Relaxed structures: Sc2TiN3

The Sc and Ti atoms of Sc2TiN3 were arranged in different patterns on the sites that they share. All patterns used one cell of 12 atoms with 6 of these sites, and the atoms and the lattice relaxed.

Sc2TiN3 (I4/mmm), relaxed in PBEsol:
{"group": "I4/mmm", "cell": {"a": 3.095, "c": 13.07}, "sites": [["N", "2b", 0, 0, 0.5], ["N", "4e", 0, 0, 0.1612], ["Sc", "4e", 0, 0, 0.3351], ["Ti", "2a", 0, 0, 0]]}

Sc2TiN3 (I4/mmm), relaxed in r2SCAN+D3(BJ):
{"group": "I4/mmm", "cell": {"a": 3.104, "c": 13.112}, "sites": [["N", "2b", 0, 0, 0.5], ["N", "4e", 0, 0, 0.1614], ["Sc", "4e", 0, 0, 0.3351], ["Ti", "2a", 0, 0, 0]]}

Sc2TiN3 (Cmcm), relaxed in PBEsol:
{"group": "Cmcm", "cell": {"a": 4.367, "b": 13.084, "c": 4.375}, "sites": [["N", "4c", 0, 0.0828, 0.25], ["N", "4c", 0, 0.2546, 0.75], ["N", "4c", 0, 0.421, 0.25], ["Sc", "4c", 0, 0.0835, 0.75], ["Sc", "4c", 0, 0.251, 0.25], ["Ti", "4c", 0, 0.4183, 0.75]]}

Sc2TiN3 (Cmcm), relaxed in r2SCAN+D3(BJ):
{"group": "Cmcm", "cell": {"a": 4.381, "b": 13.124, "c": 4.388}, "sites": [["N", "4c", 0, 0.079, 0.25], ["N", "4c", 0, 0.2454, 0.75], ["N", "4c", 0, 0.4172, 0.25], ["Sc", "4c", 0, 0.249, 0.25], ["Sc", "4c", 0, 0.4166, 0.75], ["Ti", "4c", 0, 0.0814, 0.75]]}

Sc2TiN3 (Cmmm), relaxed in PBEsol:
{"group": "Cmmm", "cell": {"a": 4.377, "b": 13.1, "c": 4.363}, "sites": [["N", "2a", 0, 0, 0], ["N", "2c", 0, 0.5, 0.5], ["N", "4i", 0, 0.3288, 0], ["N", "4j", 0, 0.1672, 0.5], ["Sc", "2b", 0, 0.5, 0], ["Sc", "2d", 0, 0, 0.5], ["Sc", "4j", 0, 0.3327, 0.5], ["Ti", "4i", 0, 0.1674, 0]]}

Sc2TiN3 (Cmmm), relaxed in r2SCAN+D3(BJ):
{"group": "Cmmm", "cell": {"a": 4.391, "b": 13.14, "c": 4.377}, "sites": [["N", "2a", 0, 0, 0], ["N", "2c", 0, 0.5, 0.5], ["N", "4i", 0, 0.3288, 0], ["N", "4j", 0, 0.1672, 0.5], ["Sc", "2b", 0, 0.5, 0], ["Sc", "2d", 0, 0, 0.5], ["Sc", "4j", 0, 0.3328, 0.5], ["Ti", "4i", 0, 0.1676, 0]]}
